Relaxed structures: RhZn2Al6

Films of RhZn2Al6 with (10-10) faces were cut to different thicknesses. Each has the bulk's composition, and bare surfaces. Indices refer to the conventional cell of the ordered crystal (P-62m). The in-plane lattice was held at the bulk's, and all atoms relaxed.

RhZn2Al6 (P-62m), relaxed in r2SCAN:
{"group": "P-62m", "cell": {"a": 7.108, "c": 3.14}, "sites": [["Al", "3f", 0, 0.6303, 0], ["Al", "3g", 0, 0.2815, 0.5], ["Rh", "1a", 0, 0, 0], ["Zn", "2d", "1/3", "2/3", 0.5]]}

RhZn2Al6 (P-62m), relaxed in PBEsol:
{"group": "P-62m", "cell": {"a": 7.074, "c": 3.19}, "sites": [["Al", "3f", 0, 0.6285, 0], ["Al", "3g", 0, 0.2782, 0.5], ["Rh", "1a", 0, 0, 0], ["Zn", "2d", "1/3", "2/3", 0.5]]}

RhZn2Al6 (P-62m), relaxed in r2SCAN+D3(BJ)-ATM:
{"group": "P-62m", "cell": {"a": 7.088, "c": 3.114}, "sites": [["Al", "3f", 0, 0.6301, 0], ["Al", "3g", 0, 0.2826, 0.5], ["Rh", "1a", 0, 0, 0], ["Zn", "2d", "1/3", "2/3", 0.5]]}

The (10-10) surface of RhZn2Al6 (P-62m), 6.1 Å film, relaxed in r2SCAN:
9
Lattice="7.108 0 0 0 3.1407 0 0 0 17.5468" pbc="T T F"
Al 2.232 0 6.449
Zn 7.096 1.57 6.556
Al 4.54 1.57 6.948
Rh 3.594 0 8.773
Al 6.182 0 8.773
Al 1.581 1.57 8.773
Al 4.54 1.57 10.598
Zn 7.096 1.57 10.991
Al 2.232 0 11.098

The (10-10) surface of RhZn2Al6 (P-62m), 6.1 Å film, relaxed in PBEsol:
9
Lattice="7.0742 0 0 0 3.1901 0 0 0 17.5468" pbc="T T F"
Al 2.193 0 6.463
Zn 7.072 1.595 6.585
Al 4.512 1.595 6.983
Rh 3.581 0 8.773
Al 6.171 0 8.773
Al 1.602 1.595 8.773
Al 4.512 1.595 10.563
Zn 7.072 1.595 10.961
Al 2.193 0 11.084

The (10-10) surface of RhZn2Al6 (P-62m), 6.1 Å film, relaxed in r2SCAN+D3(BJ)-ATM:
9
Lattice="7.0886 0 0 0 3.1144 0 0 0 17.5468" pbc="T T F"
Al 2.226 0 6.449
Zn 7.076 1.557 6.554
Al 4.532 1.557 6.939
Rh 3.585 0 8.773
Al 6.166 0 8.773
Al 1.569 1.557 8.773
Al 4.532 1.557 10.607
Zn 7.076 1.557 10.993
Al 2.226 0 11.098

The (10-10) surface of RhZn2Al6 (P-62m), 12.3 Å film, relaxed in r2SCAN:
18
Lattice="7.108 0 0 0 3.1407 0 0 0 23.6731" pbc="T T F"
Al 2.164 0 6.483
Zn 7.078 1.57 6.533
Al 4.526 1.57 6.924
Al 6.189 0 8.688
Al 1.57 1.57 8.744
Rh 3.581 0 8.767
Al 4.583 1.57 10.485
Zn 0.028 1.57 10.806
Al 2.266 0 11.041
Al 5.82 0 12.632
Zn 3.582 1.57 12.867
Al 1.029 1.57 13.189
Rh 0.027 0 14.906
Al 5.124 1.57 14.929
Al 2.635 0 14.985
Al 0.972 1.57 16.749
Zn 3.524 1.57 17.14
Al 5.718 0 17.19

The (10-10) surface of RhZn2Al6 (P-62m), 12.3 Å film, relaxed in PBEsol:
18
Lattice="7.0742 0 0 0 3.1901 0 0 0 23.6731" pbc="T T F"
Al 2.136 0 6.522
Zn 7.048 1.595 6.579
Al 4.51 1.595 6.968
Al 6.172 0 8.728
Rh 3.565 0 8.769
Al 1.586 1.595 8.775
Al 4.543 1.595 10.468
Zn 0.024 1.595 10.816
Al 2.25 0 11.061
Al 5.787 0 12.612
Zn 3.562 1.595 12.857
Al 1.006 1.595 13.205
Rh 0.027 0 14.904
Al 2.635 0 14.945
Al 5.123 1.595 14.898
Al 0.973 1.595 16.705
Zn 3.511 1.595 17.094
Al 5.673 0 17.152

The (10-10) surface of RhZn2Al6 (P-62m), 12.3 Å film, relaxed in r2SCAN+D3(BJ)-ATM:
18
Lattice="7.0886 0 0 0 3.1144 0 0 0 23.6731" pbc="T T F"
Al 2.162 0 6.487
Zn 7.058 1.557 6.541
Al 4.514 1.557 6.926
Al 6.173 0 8.694
Al 1.558 1.557 8.749
Rh 3.571 0 8.777
Al 4.575 1.557 10.496
Zn 0.028 1.557 10.808
Al 2.259 0 11.044
Al 5.803 0 12.629
Zn 3.572 1.557 12.866
Al 1.031 1.557 13.178
Rh 0.027 0 14.896
Al 5.102 1.557 14.924
Al 2.629 0 14.979
Al 0.97 1.557 16.747
Zn 3.514 1.557 17.132
Al 5.707 0 17.186

The (10-10) surface of RhZn2Al6 (P-62m), 18.4 Å film, relaxed in r2SCAN:
27
Lattice="7.108 0 0 0 3.1407 0 0 0 29.7995" pbc="T T F"
Al 2.158 0 6.477
Zn 7.077 1.57 6.528
Al 4.525 1.57 6.916
Al 6.183 0 8.676
Al 1.566 1.57 8.737
Rh 3.576 0 8.756
Al 4.579 1.57 10.474
Zn 0.02 1.57 10.788
Al 2.257 0 11.022
Al 5.802 0 12.616
Zn 3.563 1.57 12.843
Al 1.012 1.57 13.167
Rh 0.01 0 14.9
Al 2.644 0 14.9
Al 5.115 1.57 14.9
Al 1.012 1.57 16.632
Zn 3.563 1.57 16.956
Al 5.802 0 17.183
Al 2.257 0 18.777
Zn 0.02 1.57 19.011
Al 4.579 1.57 19.326
Rh 3.576 0 21.043
Al 6.183 0 21.124
Al 1.566 1.57 21.063
Al 4.525 1.57 22.884
Al 2.158 0 23.322
Zn 7.077 1.57 23.271

The (10-10) surface of RhZn2Al6 (P-62m), 18.4 Å film, relaxed in PBEsol:
27
Lattice="7.0742 0 0 0 3.1901 0 0 0 29.7995" pbc="T T F"
Al 2.138 0 6.515
Zn 7.047 1.595 6.586
Al 4.499 1.595 6.964
Al 6.164 0 8.716
Rh 3.56 0 8.776
Al 1.581 1.595 8.774
Al 4.54 1.595 10.475
Zn 0.019 1.595 10.81
Al 2.245 0 11.053
Al 5.768 0 12.617
Zn 3.545 1.595 12.853
Al 0.995 1.595 13.196
Rh 0.008 0 14.9
Al 2.643 0 14.9
Al 5.11 1.595 14.9
Al 0.995 1.595 16.603
Zn 3.545 1.595 16.947
Al 5.768 0 17.182
Al 2.245 0 18.747
Zn 0.019 1.595 18.989
Al 4.54 1.595 19.325
Rh 3.56 0 21.024
Al 1.581 1.595 21.025
Al 6.164 0 21.084
Al 4.499 1.595 22.835
Zn 7.047 1.595 23.214
Al 2.138 0 23.285

The (10-10) surface of RhZn2Al6 (P-62m), 18.4 Å film, relaxed in r2SCAN+D3(BJ)-ATM:
27
Lattice="7.0886 0 0 0 3.1144 0 0 0 29.7995" pbc="T T F"
Al 2.156 0 6.484
Zn 7.058 1.557 6.536
Al 4.514 1.557 6.92
Al 6.166 0 8.684
Al 1.552 1.557 8.745
Rh 3.565 0 8.77
Al 4.571 1.557 10.487
Zn 0.019 1.557 10.796
Al 2.249 0 11.03
Al 5.785 0 12.62
Zn 3.554 1.557 12.847
Al 1.013 1.557 13.164
Rh 0.011 0 14.9
Al 2.638 0 14.9
Al 5.094 1.557 14.9
Al 1.013 1.557 16.635
Zn 3.554 1.557 16.953
Al 5.785 0 17.18
Al 2.249 0 18.77
Zn 0.019 1.557 19.004
Al 4.571 1.557 19.312
Rh 3.565 0 21.03
Al 6.166 0 21.115
Al 1.552 1.557 21.054
Al 4.514 1.557 22.879
Al 2.156 0 23.315
Zn 7.058 1.557 23.263
